Relaxed structures: HgZn3Se4

In HgZn3Se4, one Hg atom in 4 was replaced by Li, Ga or Ag. All runs used one cell of 32 atoms, in which the atoms and the lattice relaxed.

HgZn3Se4 (P3m1), relaxed in r2SCAN+D4:
{"group": "P3m1", "cell": {"a": 4.058, "c": 13.484}, "sites": [["Hg", "1a", 0, 0, 0.2572], ["Se", "1a", 0, 0, 0.4515], ["Se", "1a", 0, 0, 0.9314], ["Se", "1c", "2/3", "1/3", 0.17], ["Se", "1c", "2/3", "1/3", 0.691], ["Zn", "1a", 0, 0, 0.75], ["Zn", "1c", "2/3", "1/3", 0.5094], ["Zn", "1c", "2/3", "1/3", 0.9894]]}

HgZn3Se4 (P3m1), relaxed in r2SCANh:
{"group": "P3m1", "cell": {"a": 4.072, "c": 13.505}, "sites": [["Hg", "1a", 0, 0, 0.7435], ["Se", "1a", 0, 0, 0.0683], ["Se", "1a", 0, 0, 0.5491], ["Se", "1c", "2/3", "1/3", 0.309], ["Se", "1c", "2/3", "1/3", 0.829], ["Zn", "1a", 0, 0, 0.25], ["Zn", "1c", "2/3", "1/3", 0.0102], ["Zn", "1c", "2/3", "1/3", 0.491]]}

Li substituting for Hg in HgZn3Se4 (P3m1), 1 in 4, relaxed in r2SCAN:
{"group": "P3m1", "cell": {"a": 8.065, "c": 13.519}, "sites": [["Hg", "3d", 0.5073, 0.0146, 0.2533], ["Li", "1a", 0, 0, 0.2636], ["Se", "1a", 0, 0, 0.4461], ["Se", "1a", 0, 0, 0.9308], ["Se", "1b", "1/3", "2/3", 0.1722], ["Se", "1b", "1/3", "2/3", 0.6891], ["Se", "3d", 0.308, 0.154, 0.1729], ["Se", "3d", 0.3338, 0.1669, 0.6906], ["Se", "3d", 0.5003, 0.0005, 0.9325], ["Se", "3d", 0.501, 0.0019, 0.4489], ["Zn", "1a", 0, 0, 0.7496], ["Zn", "1b", "1/3", "2/3", 0.5059], ["Zn", "1b", "1/3", "2/3", 0.9915], ["Zn", "3d", 0.0001, 0.5, 0.7503], ["Zn", "3d", 0.3264, 0.1632, 0.5086], ["Zn", "3d", 0.3331, 0.1665, 0.9932]]}

Li substituting for Hg in HgZn3Se4 (P3m1), 1 in 4, relaxed in PBEsol:
{"group": "P3m1", "cell": {"a": 8.012, "c": 13.433}, "sites": [["Hg", "3d", 0.5079, 0.0157, 0.2522], ["Li", "1a", 0, 0, 0.266], ["Se", "1a", 0, 0, 0.4474], ["Se", "1a", 0, 0, 0.9306], ["Se", "1b", "1/3", "2/3", 0.1731], ["Se", "1b", "1/3", "2/3", 0.6885], ["Se", "3d", 0.3051, 0.1525, 0.1731], ["Se", "3d", 0.3342, 0.1671, 0.6907], ["Se", "3d", 0.5002, 0.0004, 0.9328], ["Se", "3d", 0.5012, 0.0023, 0.4479], ["Zn", "1a", 0, 0, 0.7491], ["Zn", "1b", "1/3", "2/3", 0.505], ["Zn", "1b", "1/3", "2/3", 0.9923], ["Zn", "3d", 0.0005, 0.5002, 0.7505], ["Zn", "3d", 0.3276, 0.1638, 0.5087], ["Zn", "3d", 0.3329, 0.1664, 0.9933]]}

Li substituting for Hg in HgZn3Se4 (P3m1), 1 in 4, relaxed in r2SCAN+D4:
{"group": "P3m1", "cell": {"a": 8.031, "c": 13.473}, "sites": [["Hg", "3d", 0.5075, 0.0151, 0.2535], ["Li", "1a", 0, 0, 0.2641], ["Se", "1a", 0, 0, 0.4457], ["Se", "1a", 0, 0, 0.9306], ["Se", "1b", "1/3", "2/3", 0.1721], ["Se", "1b", "1/3", "2/3", 0.689], ["Se", "3d", 0.3068, 0.1534, 0.1729], ["Se", "3d", 0.3338, 0.1669, 0.6905], ["Se", "3d", 0.5003, 0.0006, 0.9325], ["Se", "3d", 0.501, 0.002, 0.449], ["Zn", "1a", 0, 0, 0.7495], ["Zn", "1b", "1/3", "2/3", 0.5059], ["Zn", "1b", "1/3", "2/3", 0.9915], ["Zn", "3d", 0.0001, 0.5001, 0.7504], ["Zn", "3d", 0.3263, 0.1632, 0.5086], ["Zn", "3d", 0.333, 0.1665, 0.9932]]}

Li substituting for Hg in HgZn3Se4 (P3m1), 1 in 4, relaxed in HSE06:
{"group": "P3m1", "cell": {"a": 8.111, "c": 13.555}, "sites": [["Hg", "3d", 0.5067, 0.0134, 0.2522], ["Li", "1a", 0, 0, 0.2643], ["Se", "1a", 0, 0, 0.4462], ["Se", "1a", 0, 0, 0.9315], ["Se", "1b", "1/3", "2/3", 0.1737], ["Se", "1b", "1/3", "2/3", 0.689], ["Se", "3d", 0.3089, 0.1545, 0.1747], ["Se", "3d", 0.3339, 0.167, 0.6906], ["Se", "3d", 0.5003, 0.0006, 0.9333], ["Se", "3d", 0.5009, 0.0019, 0.4475], ["Zn", "1a", 0, 0, 0.7492], ["Zn", "1b", "1/3", "2/3", 0.505], ["Zn", "1b", "1/3", "2/3", 0.9913], ["Zn", "3d", 0.0001, 0.5001, 0.7501], ["Zn", "3d", 0.3269, 0.1634, 0.5078], ["Zn", "3d", 0.3327, 0.1664, 0.9936]]}

Ga substituting for Hg in HgZn3Se4 (P3m1), 1 in 4, relaxed in r2SCAN:
{"group": "P3m1", "cell": {"a": 8.125, "c": 13.566}, "sites": [["Ga", "1a", 0, 0, 0.2433], ["Hg", "3d", 0.0067, 0.5034, 0.2606], ["Se", "1a", 0, 0, 0.437], ["Se", "1a", 0, 0, 0.9313], ["Se", "1b", "1/3", "2/3", 0.1667], ["Se", "1b", "1/3", "2/3", 0.6936], ["Se", "3d", 0.0005, 0.5002, 0.4539], ["Se", "3d", 0.3216, 0.1608, 0.1742], ["Se", "3d", 0.3318, 0.1659, 0.6899], ["Se", "3d", 0.5011, 0.0022, 0.9321], ["Zn", "1a", 0, 0, 0.75], ["Zn", "1b", "1/3", "2/3", 0.5127], ["Zn", "1b", "1/3", "2/3", 0.9861], ["Zn", "3d", 0.3282, 0.1641, 0.5081], ["Zn", "3d", 0.3319, 0.166, 0.991], ["Zn", "3d", 0.5009, 0.0018, 0.7501]]}

Ga substituting for Hg in HgZn3Se4 (P3m1), 1 in 4, relaxed in PBEsol:
{"group": "P3m1", "cell": {"a": 8.079, "c": 13.466}, "sites": [["Ga", "1a", 0, 0, 0.2451], ["Hg", "3d", 0.006, 0.503, 0.2598], ["Se", "1a", 0, 0, 0.4381], ["Se", "1a", 0, 0, 0.9316], ["Se", "1b", "1/3", "2/3", 0.1674], ["Se", "1b", "1/3", "2/3", 0.6935], ["Se", "3d", 0.0004, 0.5002, 0.4531], ["Se", "3d", 0.3225, 0.1612, 0.1747], ["Se", "3d", 0.3319, 0.166, 0.6899], ["Se", "3d", 0.5012, 0.0023, 0.9324], ["Zn", "1a", 0, 0, 0.7499], ["Zn", "1b", "1/3", "2/3", 0.512], ["Zn", "1b", "1/3", "2/3", 0.9861], ["Zn", "3d", 0.329, 0.1645, 0.5079], ["Zn", "3d", 0.332, 0.166, 0.9911], ["Zn", "3d", 0.5009, 0.0018, 0.7499]]}

Ga substituting for Hg in HgZn3Se4 (P3m1), 1 in 4, relaxed in r2SCAN+D4:
{"group": "P3m1", "cell": {"a": 8.087, "c": 13.523}, "sites": [["Ga", "1a", 0, 0, 0.2434], ["Hg", "3d", 0.0064, 0.5032, 0.2609], ["Se", "1a", 0, 0, 0.4375], ["Se", "1a", 0, 0, 0.9314], ["Se", "1b", "1/3", "2/3", 0.1666], ["Se", "1b", "1/3", "2/3", 0.6933], ["Se", "3d", 0.0002, 0.5001, 0.4539], ["Se", "3d", 0.3224, 0.1612, 0.1737], ["Se", "3d", 0.3319, 0.1659, 0.69], ["Se", "3d", 0.501, 0.002, 0.9318], ["Zn", "1a", 0, 0, 0.7503], ["Zn", "1b", "1/3", "2/3", 0.5124], ["Zn", "1b", "1/3", "2/3", 0.9861], ["Zn", "3d", 0.3278, 0.1639, 0.5084], ["Zn", "3d", 0.3323, 0.1662, 0.9909], ["Zn", "3d", 0.5008, 0.0017, 0.7501]]}

Ga substituting for Hg in HgZn3Se4 (P3m1), 1 in 4, relaxed in HSE06:
{"group": "P3m1", "cell": {"a": 8.191, "c": 13.549}, "sites": [["Ga", "1a", 0, 0, 0.244], ["Hg", "3d", 0.005, 0.5025, 0.2584], ["Se", "1a", 0, 0, 0.4373], ["Se", "1a", 0, 0, 0.9329], ["Se", "1b", "1/3", "2/3", 0.17], ["Se", "1b", "1/3", "2/3", 0.6928], ["Se", "3d", 0.0005, 0.5003, 0.452], ["Se", "3d", 0.3233, 0.1616, 0.1766], ["Se", "3d", 0.3321, 0.166, 0.6901], ["Se", "3d", 0.5007, 0.0014, 0.9329], ["Zn", "1a", 0, 0, 0.75], ["Zn", "1b", "1/3", "2/3", 0.5106], ["Zn", "1b", "1/3", "2/3", 0.9877], ["Zn", "3d", 0.3297, 0.1649, 0.507], ["Zn", "3d", 0.3328, 0.1664, 0.9915], ["Zn", "3d", 0.5006, 0.0012, 0.7498]]}

Ag substituting for Hg in HgZn3Se4 (P3m1), 1 in 4, spin-polarized, relaxed in r2SCAN:
{"group": "P3m1", "cell": {"a": 8.097, "c": 13.566}, "sites": [["Ag", "1a", 0, 0, 0.2605], ["Hg", "3d", 0.5029, 0.0058, 0.2565], ["Se", "1a", 0, 0, 0.4502], ["Se", "1a", 0, 0, 0.9313], ["Se", "1b", "1/3", "2/3", 0.1713], ["Se", "1b", "1/3", "2/3", 0.6894], ["Se", "3d", 0.0004, 0.5002, 0.9313], ["Se", "3d", 0.3239, 0.1619, 0.1705], ["Se", "3d", 0.3338, 0.1669, 0.6911], ["Se", "3d", 0.5007, 0.0013, 0.4504], ["Zn", "1a", 0, 0, 0.75], ["Zn", "1b", "1/3", "2/3", 0.5074], ["Zn", "1b", "1/3", "2/3", 0.9906], ["Zn", "3d", 0.0004, 0.5002, 0.75], ["Zn", "3d", 0.3287, 0.1643, 0.5098], ["Zn", "3d", 0.3343, 0.1671, 0.9903]]}

Ag substituting for Hg in HgZn3Se4 (P3m1), 1 in 4, spin-polarized, relaxed in PBEsol:
{"group": "P3m1", "cell": {"a": 8.05, "c": 13.458}, "sites": [["Ag", "1a", 0, 0, 0.2606], ["Hg", "3d", 0.5033, 0.0065, 0.2558], ["Se", "1a", 0, 0, 0.4491], ["Se", "1a", 0, 0, 0.9317], ["Se", "1b", "1/3", "2/3", 0.1721], ["Se", "1b", "1/3", "2/3", 0.6893], ["Se", "3d", 0.0003, 0.5002, 0.9317], ["Se", "3d", 0.3218, 0.1609, 0.1715], ["Se", "3d", 0.3337, 0.1669, 0.6911], ["Se", "3d", 0.5007, 0.0015, 0.4499], ["Zn", "1a", 0, 0, 0.7499], ["Zn", "1b", "1/3", "2/3", 0.5068], ["Zn", "1b", "1/3", "2/3", 0.9909], ["Zn", "3d", 0.0005, 0.5002, 0.7499], ["Zn", "3d", 0.3289, 0.1645, 0.5093], ["Zn", "3d", 0.3341, 0.1671, 0.9907]]}

Ag substituting for Hg in HgZn3Se4 (P3m1), 1 in 4, spin-polarized, relaxed in r2SCAN+D4:
{"group": "P3m1", "cell": {"a": 8.062, "c": 13.523}, "sites": [["Ag", "1a", 0, 0, 0.2611], ["Hg", "3d", 0.5031, 0.0061, 0.2568], ["Se", "1a", 0, 0, 0.4504], ["Se", "1a", 0, 0, 0.9312], ["Se", "1b", "1/3", "2/3", 0.1712], ["Se", "1b", "1/3", "2/3", 0.6892], ["Se", "3d", 0.0005, 0.5002, 0.9312], ["Se", "3d", 0.3235, 0.1617, 0.1702], ["Se", "3d", 0.3338, 0.1669, 0.6911], ["Se", "3d", 0.5007, 0.0014, 0.4504], ["Zn", "1a", 0, 0, 0.75], ["Zn", "1b", "1/3", "2/3", 0.5074], ["Zn", "1b", "1/3", "2/3", 0.9907], ["Zn", "3d", 0.0005, 0.5002, 0.75], ["Zn", "3d", 0.3288, 0.1644, 0.5098], ["Zn", "3d", 0.3343, 0.1671, 0.9901]]}
